Relaxed structures from a DFT study of B on F's site in YOF (R-3m)

They can include metastable forms and reference structures, such as a clean host or a free molecule. Learned potentials proposed many of the starting structures, and made any amorphous part.

A periodic cell (BF21O22Y22, charge +4), relaxed in DD-RSH-CAM:
66
Lattice="7.5924 -6.5752 0 -7.5924 -2.1917 6.2998 -1.8981 -7.6711 -6.2998" pbc="T T T"
F -0.05 -8.742 -5.684
Y 1.892 -9.905 -4.552
Y -1.845 -9.797 -4.602
Y 3.801 -13.159 -4.523
O 3.772 -11.003 -3.995
O 0.046 -10.935 -4.048
O 1.748 -7.781 -3.986
O -1.914 -7.656 -3.999
O -0.184 -13.231 -2.519
O 5.665 -9.703 -2.449
O -1.87 -9.851 -2.342
O 3.718 -6.662 -2.302
O -3.82 -6.56 -2.262
O -0.008 -6.579 -2.301
O 1.874 -9.888 -2.247
O -5.662 -9.797 -2.238
Y -0.051 -10.988 -1.833
Y 3.785 -10.931 -1.757
Y -1.906 -7.658 -1.811
Y -5.751 -7.629 -1.772
Y 0.031 -4.403 -1.82
Y -3.763 -10.897 -1.731
Y 1.841 -7.699 -1.713
Y 5.712 -7.643 -1.665
F -5.668 -12.06 -0.655
F -1.837 -12.067 -0.675
F 1.652 -12.118 -0.696
F -1.843 -5.44 -0.674
F 1.888 -5.422 -0.709
F 0.047 -2.344 -0.724
F 3.794 -8.837 -0.572
F -0.117 -8.717 -0.555
F -7.557 -8.629 -0.644
F -3.621 -8.715 -0.544
F -1.973 -14.279 0.645
F 5.745 -7.593 0.602
F 3.842 -4.41 0.624
F -3.859 -4.641 0.707
F -3.694 -10.96 0.81
F -5.595 -7.609 0.837
F 1.838 -7.559 0.801
F -0.106 -10.936 0.924
F 0.041 -4.483 0.862
Y -5.83 -5.468 1.649
Y 2.044 -5.367 1.613
Y -1.942 -12.253 1.666
Y -4.092 -8.964 1.701
Y 0.315 -8.911 1.703
Y -7.645 -8.811 1.724
Y -1.913 -5.108 1.657
Y 3.838 -8.653 1.763
O -0.723 -6.973 2.133
O -1.889 -9.033 2.16
B -1.902 -7.666 2.204
O -3.09 -6.987 2.161
O 2.076 -9.924 2.287
O -7.645 -6.632 2.264
O 3.821 -6.523 2.293
O -1.898 -3.088 2.275
O -5.544 -5.604 3.822
O 0.119 -8.825 3.997
O -1.885 -5.356 3.955
Y -3.732 -6.6 4.594
Y -0.031 -6.603 4.605
Y -5.602 -3.332 4.574
F -1.896 -7.657 5.481

A periodic cell (BF21O22Y22, charge +3, net moment 1 μB), relaxed in DD-RSH-CAM:
66
Lattice="7.5924 -6.5752 0 -7.5924 -2.1917 6.2998 -1.8981 -7.6711 -6.2998" pbc="T T T"
F -0.046 -8.74 -5.685
Y 1.884 -9.896 -4.57
Y -1.866 -9.804 -4.626
Y 3.797 -13.148 -4.541
O 0.028 -10.932 -4.061
O 3.775 -10.991 -4.007
O 1.765 -7.765 -4.009
O -1.921 -7.653 -4.019
O -0.191 -13.233 -2.528
O -1.876 -9.841 -2.364
O 5.669 -9.694 -2.447
O 1.86 -9.895 -2.268
O -5.658 -9.79 -2.26
O 3.685 -6.689 -2.283
O -3.83 -6.552 -2.266
O -0.018 -6.578 -2.324
Y -0.067 -11 -1.849
Y 3.79 -10.916 -1.771
Y -5.774 -7.622 -1.791
Y -1.914 -7.65 -1.826
Y 0.047 -4.395 -1.825
Y -3.763 -10.884 -1.741
Y 1.824 -7.707 -1.728
Y 5.719 -7.568 -1.731
F 1.639 -12.116 -0.708
F -1.842 -12.042 -0.685
F -1.84 -5.447 -0.695
F 1.871 -5.438 -0.72
F 0.09 -2.362 -0.726
F -5.646 -12.028 -0.65
F 3.743 -8.86 -0.576
F -3.608 -8.713 -0.558
F -0.134 -8.713 -0.572
F -7.542 -8.632 -0.649
F 5.74 -7.646 0.589
F 3.803 -4.382 0.632
F -1.932 -14.251 0.662
F -3.855 -4.659 0.685
F -3.682 -10.949 0.805
F -5.584 -7.603 0.815
F 1.821 -7.558 0.789
F 0.033 -4.496 0.844
F -0.101 -10.934 0.904
Y -5.811 -5.464 1.648
Y 2.029 -5.371 1.6
Y -1.931 -12.233 1.664
Y -4.042 -8.935 1.694
Y 0.27 -8.892 1.697
Y -7.638 -8.801 1.703
Y 3.839 -8.664 1.739
Y -1.912 -5.174 1.654
O -1.885 -9.076 2.23
O -3.114 -6.979 2.216
O -0.692 -6.966 2.202
O 2.065 -9.918 2.262
O -7.627 -6.617 2.264
O 3.818 -6.525 2.271
O -1.905 -3.122 2.257
B -1.895 -7.672 2.587
O -5.52 -5.604 3.817
O 0.164 -8.855 4.014
O -1.883 -5.317 3.968
Y -3.663 -6.648 4.542
Y -0.093 -6.64 4.546
Y -5.579 -3.356 4.559
F -1.895 -7.649 5.695

A periodic cell (BF21O22Y22, charge +2), relaxed in DD-RSH-CAM:
66
Lattice="7.5924 -6.5752 0 -7.5924 -2.1917 6.2998 -1.8981 -7.6711 -6.2998" pbc="T T T"
F -0.03 -8.709 -5.655
Y 1.902 -9.883 -4.555
Y -1.836 -9.724 -4.56
Y 3.845 -13.161 -4.531
O 3.777 -10.994 -3.987
O 0.037 -10.924 -4.033
O 1.857 -7.756 -3.981
O -1.858 -7.623 -3.953
O -0.174 -13.223 -2.495
O 1.9 -9.898 -2.266
O -5.761 -9.823 -2.3
O -1.866 -9.845 -2.295
O -3.786 -6.591 -2.272
O 0.023 -6.572 -2.279
O 5.681 -9.96 -2.213
Y -0.033 -10.979 -1.79
Y -5.726 -7.669 -1.771
Y 0.045 -4.413 -1.782
Y 3.777 -10.993 -1.741
Y -3.804 -10.86 -1.712
Y -1.879 -7.665 -1.696
Y 1.892 -7.694 -1.746
Y 5.704 -7.717 -1.739
F 0.099 -2.268 -0.779
F 1.806 -12.156 -0.738
F -5.742 -12.062 -0.705
F -1.87 -12.074 -0.676
F -3.831 -8.777 -0.683
F 0.016 -8.784 -0.666
F -7.557 -8.638 -0.653
F 1.916 -5.453 -0.687
F 3.754 -8.699 -0.618
F -1.866 -5.549 -0.568
F 5.801 -7.562 0.601
F 3.823 -4.387 0.632
F -1.935 -14.284 0.655
F -3.816 -11.026 0.66
F 0.024 -11.028 0.663
F -3.841 -4.39 0.72
F 0.036 -4.352 0.805
F -5.582 -7.651 0.866
F 1.772 -7.573 0.868
B -1.939 -7.407 1.537
Y -5.788 -5.484 1.645
Y 2.024 -5.38 1.63
Y -3.8 -9.008 1.706
Y -0.029 -8.986 1.695
Y -7.561 -8.783 1.746
Y 3.7 -8.65 1.744
Y -1.906 -4.955 1.694
Y -1.925 -12.164 1.763
O -3.131 -6.813 1.983
O -0.744 -6.84 1.967
O 1.905 -9.927 2.275
O -7.61 -6.587 2.288
O 3.822 -6.51 2.283
O -1.923 -2.954 2.307
O -1.894 -10.08 2.362
O -5.527 -5.608 3.821
O -1.89 -5.308 3.939
O -3.804 -8.757 3.951
O 0.03 -8.739 3.969
Y -5.677 -3.319 4.521
Y -3.696 -6.584 4.556
Y -0.059 -6.58 4.611
F -1.901 -7.609 5.526

A periodic cell (BF21O22Y22, charge +1, net moment 1 μB), relaxed in DD-RSH-CAM:
66
Lattice="7.5924 -6.5752 0 -7.5924 -2.1917 6.2998 -1.8981 -7.6711 -6.2998" pbc="T T T"
F -0.037 -8.786 -5.629
Y 3.815 -13.159 -4.529
Y 1.86 -9.944 -4.516
Y -1.843 -9.784 -4.542
O 0.011 -10.981 -3.974
O 3.781 -10.99 -3.966
O 1.782 -7.801 -3.958
O -1.886 -7.639 -3.986
O 0.011 -13.165 -2.283
O -1.86 -9.833 -2.283
O 5.703 -9.831 -2.347
O -3.775 -6.592 -2.254
O 0.01 -6.559 -2.299
O 1.879 -9.889 -2.22
Y 5.708 -7.679 -1.757
Y 0.036 -4.375 -1.795
Y -0.016 -10.982 -1.723
Y 3.825 -10.957 -1.726
Y -3.807 -10.928 -1.744
Y -5.689 -7.7 -1.731
Y -1.883 -7.651 -1.722
Y 1.856 -7.688 -1.691
F -1.812 -5.29 -0.755
F 0.069 -2.227 -0.813
F -5.725 -12.085 -0.683
F -1.922 -12.056 -0.706
F 1.928 -12.106 -0.656
F -3.934 -8.913 -0.747
F -7.582 -8.774 -0.687
F 3.825 -8.772 -0.681
F 1.902 -5.455 -0.676
F -0.077 -8.681 -0.587
F 5.76 -7.63 0.632
F -1.907 -14.245 0.687
F -3.842 -11.07 0.716
F 0.015 -10.979 0.666
F 1.927 -7.665 0.698
F 3.811 -4.409 0.673
F 0.081 -4.283 0.706
F -5.677 -7.727 0.787
F -3.762 -4.379 0.776
B -2.646 -7.244 0.965
Y -1.902 -12.09 1.734
Y -7.6 -8.771 1.736
Y 3.788 -8.747 1.729
Y -5.745 -5.448 1.651
Y -1.666 -5.204 1.738
Y -3.925 -9.095 1.77
Y 0.001 -8.762 1.757
Y 1.939 -5.49 1.756
O -3.446 -6.781 1.928
O -1.904 -9.881 2.26
O 1.852 -9.875 2.265
O -7.589 -6.558 2.27
O 3.825 -6.576 2.308
O 0.031 -6.544 2.278
O -1.853 -3.123 2.314
O -5.528 -5.571 3.848
O -3.846 -8.771 3.982
O 0.003 -8.755 3.989
O -1.927 -5.444 3.954
O -3.847 -2.225 3.96
Y -5.676 -3.315 4.527
Y -3.744 -6.601 4.642
Y 0.008 -6.574 4.555
F -1.896 -7.644 5.572

A periodic cell (BF21O22Y22, net moment 2 μB), relaxed in DD-RSH-CAM:
66
Lattice="7.5924 -6.5752 0 -7.5924 -2.1917 6.2998 -1.8981 -7.6711 -6.2998" pbc="T T T"
F -0.031 -8.791 -5.621
Y 3.819 -13.165 -4.533
Y 1.876 -9.933 -4.523
Y -1.853 -9.781 -4.51
O 0.019 -10.967 -3.962
O 3.789 -10.989 -3.97
O 1.799 -7.786 -3.96
O -1.896 -7.642 -3.972
O 0.037 -13.15 -2.266
O 5.71 -9.854 -2.334
O -1.865 -9.843 -2.262
O -3.8 -6.581 -2.279
O 0.012 -6.57 -2.277
O 1.893 -9.884 -2.224
Y -3.812 -10.945 -1.757
Y 0.052 -4.375 -1.791
Y -0.005 -10.969 -1.707
Y 3.829 -10.97 -1.716
Y -5.679 -7.702 -1.718
Y 1.863 -7.687 -1.699
Y 5.708 -7.696 -1.75
Y -1.939 -7.626 -1.641
F -3.922 -8.948 -0.762
F -1.766 -5.291 -0.758
F 0.058 -2.216 -0.8
F -5.708 -12.076 -0.708
F -1.923 -12.071 -0.706
F 1.939 -12.09 -0.661
F -7.609 -8.798 -0.707
F 3.828 -8.76 -0.692
F 1.922 -5.451 -0.699
F -0.079 -8.697 -0.584
F 5.761 -7.637 0.637
F -1.895 -14.259 0.687
F -3.83 -11.074 0.709
F 0.002 -11.002 0.653
F -5.729 -7.756 0.721
F 1.93 -7.652 0.676
F 3.816 -4.393 0.664
F -3.758 -4.329 0.73
F 0.102 -4.282 0.707
B -2.731 -7.188 0.982
Y -1.88 -12.109 1.742
Y 3.771 -8.756 1.728
Y -5.685 -5.474 1.654
Y -1.657 -5.267 1.722
Y -3.873 -9.062 1.753
Y -7.602 -8.79 1.762
Y -0.085 -8.719 1.756
Y 1.967 -5.472 1.755
O -3.626 -6.684 2.029
O -1.903 -9.949 2.278
O 1.848 -9.872 2.256
O -7.565 -6.581 2.28
O 3.827 -6.577 2.303
O 0.101 -6.517 2.298
O -1.862 -3.145 2.314
O -5.557 -5.54 3.876
O -3.822 -8.793 3.981
O -0.028 -8.747 3.985
O -1.887 -5.46 3.95
O -3.854 -2.225 3.954
Y -3.726 -6.608 4.534
Y -5.696 -3.31 4.501
Y 0.026 -6.575 4.557
F -1.898 -7.644 5.578

A periodic cell (BF21O22Y22, charge -1, net moment 1 μB), relaxed in DD-RSH-CAM:
66
Lattice="7.5924 -6.5752 0 -7.5924 -2.1917 6.2998 -1.8981 -7.6711 -6.2998" pbc="T T T"
F -0.049 -8.801 -5.633
Y 3.821 -13.164 -4.522
Y 1.875 -9.921 -4.529
Y -1.87 -9.777 -4.486
O 0.018 -10.952 -3.953
O 3.793 -10.987 -3.967
O 1.759 -7.782 -3.965
O -1.905 -7.644 -3.968
O 0.052 -13.135 -2.255
O 5.713 -9.844 -2.346
O -3.801 -6.579 -2.259
O -1.877 -9.857 -2.243
O 1.901 -9.877 -2.235
O 0.008 -6.564 -2.249
Y -3.827 -10.953 -1.773
Y 5.705 -7.7 -1.751
Y 0.051 -4.378 -1.789
Y -0.005 -10.96 -1.699
Y 3.834 -10.962 -1.715
Y -5.688 -7.703 -1.715
Y 1.863 -7.678 -1.71
Y -1.961 -7.625 -1.503
F -4.01 -8.976 -0.835
F -1.789 -5.208 -0.799
F 0.05 -2.219 -0.807
F -5.715 -12.076 -0.721
F -1.908 -12.077 -0.694
F 1.934 -12.072 -0.67
F -7.62 -8.797 -0.703
F 3.832 -8.772 -0.686
F 1.939 -5.437 -0.707
F -0.036 -8.737 -0.604
F 5.762 -7.625 0.63
F -1.898 -14.259 0.696
F -3.832 -11.074 0.701
F -0.002 -11.017 0.653
F -5.742 -7.726 0.704
F 1.931 -7.634 0.663
F 3.818 -4.382 0.687
F -3.791 -4.336 0.719
F 0.114 -4.287 0.706
B -2.604 -7.262 0.965
Y -5.659 -5.491 1.646
Y -1.874 -12.104 1.741
Y -3.833 -9.05 1.745
Y 3.749 -8.766 1.724
Y -0.143 -8.681 1.73
Y -1.633 -5.31 1.731
Y -7.615 -8.796 1.782
Y 1.979 -5.456 1.757
O -3.549 -6.714 2.044
O 1.831 -9.879 2.241
O -1.895 -9.973 2.298
O -7.566 -6.589 2.284
O 3.83 -6.58 2.305
O 0.147 -6.501 2.335
O -1.891 -3.113 2.31
O -5.554 -5.542 3.861
O -3.898 -2.23 3.937
O -3.813 -8.809 4.006
O -0.039 -8.74 3.978
O -1.862 -5.465 3.983
Y -3.708 -6.621 4.469
Y -5.713 -3.317 4.479
Y 0.038 -6.565 4.566
F -1.901 -7.639 5.583

A periodic cell (BF21O22Y22, charge -2, net moment 2 μB), relaxed in DD-RSH-CAM:
66
Lattice="7.5924 -6.5752 0 -7.5924 -2.1917 6.2998 -1.8981 -7.6711 -6.2998" pbc="T T T"
F 0.022 -8.79 -5.645
Y 3.81 -13.167 -4.575
Y -1.906 -9.874 -4.566
Y 1.922 -9.858 -4.567
O -1.891 -7.681 -4.119
O 3.818 -10.987 -4.025
O 0.014 -10.947 -4.01
O 1.858 -7.702 -3.991
O 0.057 -13.12 -2.255
O -1.876 -9.875 -2.321
O 1.958 -9.903 -2.35
O 5.692 -9.868 -2.301
O -3.794 -6.585 -2.33
O 0.01 -6.574 -2.322
Y -3.803 -10.944 -1.761
Y 1.902 -7.688 -1.761
Y 3.825 -10.98 -1.749
Y 0.027 -10.941 -1.744
Y -5.677 -7.682 -1.742
Y -1.887 -7.683 -1.743
Y 5.686 -7.674 -1.748
Y -0.029 -4.396 -1.728
F -3.955 -8.868 -0.814
F 0.195 -8.86 -0.802
F -1.896 -5.343 -0.784
F -5.689 -12.047 -0.706
F -1.904 -12.044 -0.71
F 1.934 -12.04 -0.671
F -7.584 -8.764 -0.687
F 3.777 -8.78 -0.708
F 1.893 -5.484 -0.682
F -0.044 -2.176 -0.667
F -1.878 -14.23 0.669
F -3.802 -10.978 0.697
F -0.017 -10.983 0.673
F -5.707 -7.671 0.689
B -1.902 -7.673 0.702
F 1.92 -7.658 0.706
F 5.646 -7.673 0.673
F -3.783 -4.365 0.694
F 0.007 -4.367 0.696
F 3.8 -4.373 0.688
Y -1.895 -12.052 1.743
Y -7.579 -8.775 1.733
Y 3.775 -8.786 1.74
Y -3.727 -8.714 1.758
Y -0.075 -8.71 1.754
Y -1.907 -5.557 1.773
Y -5.723 -5.46 1.759
Y 1.916 -5.47 1.759
O 1.901 -9.886 2.307
O -7.599 -6.585 2.305
O 3.808 -6.573 2.298
O -1.903 -3.225 2.322
O -1.9 -9.982 2.372
O -3.937 -6.489 2.395
O 0.128 -6.486 2.393
O -3.796 -8.754 4.037
O -0.012 -8.748 4.042
O -1.905 -5.484 4.037
O -3.858 -2.207 3.968
O -5.76 -5.455 4.062
Y -5.722 -3.282 4.546
Y -3.821 -6.56 4.563
Y 0.011 -6.551 4.565
F -1.9 -7.66 5.631

A periodic cell (BF21O22Y22, charge -3, net moment 1 μB), relaxed in DD-RSH-CAM:
66
Lattice="7.5924 -6.5752 0 -7.5924 -2.1917 6.2998 -1.8981 -7.6711 -6.2998" pbc="T T T"
F 0.012 -8.8 -5.654
Y 3.817 -13.175 -4.562
Y -1.906 -9.867 -4.551
Y 1.927 -9.859 -4.57
O -1.892 -7.683 -4.108
O 3.827 -10.993 -4.026
O 0.017 -10.944 -4.003
O 1.826 -7.718 -3.994
O 1.975 -9.909 -2.362
O -1.871 -9.883 -2.302
O 5.689 -9.856 -2.313
O -3.797 -6.583 -2.323
O 0.016 -6.561 -2.312
O 0.08 -13.115 -2.239
Y -3.806 -10.967 -1.785
Y 1.904 -7.682 -1.771
Y 5.682 -7.66 -1.768
Y 3.826 -10.981 -1.749
Y 0.037 -10.947 -1.745
Y -5.668 -7.686 -1.735
Y -0.026 -4.386 -1.724
Y -1.885 -7.675 -1.647
F -3.992 -8.929 -0.825
F 0.243 -8.904 -0.814
F -1.889 -5.289 -0.795
F -5.69 -12.051 -0.708
F -1.902 -12.059 -0.714
F 1.939 -12.03 -0.666
F -7.588 -8.769 -0.686
F 3.782 -8.784 -0.713
F 1.902 -5.472 -0.68
F -0.068 -2.172 -0.657
F -1.876 -14.238 0.679
F -3.804 -11.006 0.694
F -0.024 -10.998 0.665
F -5.726 -7.67 0.682
F 5.64 -7.66 0.673
B -1.908 -7.641 0.697
F 1.941 -7.647 0.694
F -3.79 -4.359 0.686
F 0.03 -4.36 0.699
F 3.804 -4.37 0.702
Y -1.895 -12.047 1.74
Y -7.592 -8.781 1.75
Y 3.776 -8.791 1.739
Y -3.716 -8.666 1.712
Y -0.089 -8.668 1.715
Y -1.911 -5.626 1.699
Y -5.729 -5.454 1.762
Y 1.925 -5.468 1.766
O 1.917 -9.894 2.3
O -7.602 -6.586 2.309
O 3.813 -6.576 2.305
O -1.9 -3.204 2.314
O -1.902 -9.983 2.356
O -3.984 -6.482 2.436
O 0.174 -6.483 2.429
O -3.802 -8.757 4.042
O -0.017 -8.751 4.047
O -1.905 -5.493 4.031
O -3.87 -2.212 3.959
O -5.782 -5.438 4.079
Y -5.733 -3.275 4.536
Y -3.817 -6.561 4.564
Y 0.005 -6.557 4.564
F -1.902 -7.655 5.64

A periodic cell (BF21O22Y22, charge -4), relaxed in DD-RSH-CAM:
66
Lattice="7.5924 -6.5752 0 -7.5924 -2.1917 6.2998 -1.8981 -7.6711 -6.2998" pbc="T T T"
F 0.004 -8.803 -5.662
Y 1.929 -9.865 -4.571
Y 3.826 -13.18 -4.546
Y -1.908 -9.857 -4.539
O -1.889 -7.685 -4.113
O 3.83 -10.996 -4.028
O 0.025 -10.942 -4.003
O 1.809 -7.741 -3.999
O 1.982 -9.916 -2.362
O -1.867 -9.914 -2.309
O 5.69 -9.873 -2.312
O -3.809 -6.575 -2.317
O 0.036 -6.549 -2.309
O 0.082 -13.111 -2.239
Y -3.802 -10.966 -1.79
Y 1.914 -7.672 -1.786
Y 5.68 -7.659 -1.766
Y 3.83 -10.986 -1.747
Y 0.031 -10.946 -1.741
Y -5.672 -7.677 -1.732
Y -0.026 -4.39 -1.722
Y -1.88 -7.688 -1.534
F -4.022 -8.927 -0.835
F 0.273 -8.901 -0.824
F -1.888 -5.229 -0.779
F -1.893 -12.072 -0.708
F -5.702 -12.049 -0.708
F 1.933 -12.03 -0.662
F -7.592 -8.767 -0.687
F 3.788 -8.784 -0.716
F 1.91 -5.46 -0.672
F -0.075 -2.171 -0.657
F -1.876 -14.247 0.683
F -3.806 -11.023 0.681
F -0.022 -11.008 0.659
F -5.742 -7.67 0.678
B -1.902 -7.663 0.696
F 1.959 -7.639 0.686
F 5.636 -7.649 0.677
F 3.812 -4.37 0.703
F -3.805 -4.344 0.678
F 0.047 -4.339 0.702
Y -1.892 -12.051 1.743
Y 3.763 -8.789 1.741
Y -3.654 -8.673 1.651
Y -0.147 -8.672 1.656
Y -1.907 -5.638 1.659
Y -7.593 -8.787 1.763
Y -5.725 -5.459 1.762
Y 1.921 -5.468 1.763
O 1.923 -9.908 2.298
O -7.602 -6.587 2.308
O 3.811 -6.574 2.308
O -1.91 -3.168 2.314
O -1.907 -10.028 2.406
O -3.98 -6.465 2.433
O 0.177 -6.464 2.432
O -1.904 -5.48 4.047
O -3.884 -2.208 3.959
O -3.803 -8.753 4.05
O -0.02 -8.75 4.056
O -5.786 -5.44 4.079
Y -3.807 -6.564 4.547
Y -5.746 -3.272 4.522
Y -0.006 -6.563 4.551
F -1.902 -7.65 5.645
